Monoclinic Au2SiS3 from first principles

This crystal was built from Au2SnS3 (Cc; itself made from Cu2SnS3 by substitution) by replacing Sn by Si.

Method
The geometry is from PBE (VASP, 450 eV cutoff) under symmetry constraints. Single-point runs followed with the hybrid HSE06@PBE (GPAW) and SCAN (VASP). Values from the machine-learned potential PET-OMat-S follow a separate relaxation.

Computing times, on virtual CPUs of a shared server
Method | k-points | One run
PBE (VASP) | 4×4×4 | not given
SCAN (VASP) | 4×4×4 | not given
HSE06@PBE (GPAW) | 2×2×2 | 2.1 min on 2 CPUs
PET-OMat-S | n/a | under 1 s on 1 CPU
One run is the wall time to compute the 12-atom cell from scratch, at fixed geometry with those k-points, plus any analysis of its bands, orbitals and charges, which differs between methods.

The formation energy's elemental references include the S8 molecule.

Structure
{"space_group": "Cc (No. 9)", "abc_angstrom": [7.14, 15.089, 6.033], "angles": [90, 91.39, 90], "sites": [["S", "4a", 0.019, 0.0566, 0.7092], ["S", "4a", 0.3468, 0.6567, 0.1397], ["S", "4a", 0.3666, 0.1083, 0.1364], ["Si", "4a", 0.0802, 0.0698, 0.0626], ["Au", "4a", 0.3485, 0.2271, 0.3865], ["Au", "4a", 0.3915, 0.2295, 0.8945]]}

Si has 4 S at 2.15 to 2.18 Å.

Properties
Band gap (eV): PBE gives 1.51, HSE06@PBE gives 2.21, SCAN gives 1.67
Formation energy (eV/atom): PBE gives −0.329, PET-OMat-S gives −0.350
Volume per atom (Å³): PBE gives 27.07, PET-OMat-S gives 27.47
Bulk modulus (GPa): PET-OMat-S gives 16
Harmonic-mean electron mass (m_e): PBE gives 0.512

In PBE the gap is direct; the valence edge is mainly Au d and S p.

Stability
At 0 K, PET-OMat-S finds no imaginary vibration in a supercell of 24 atoms.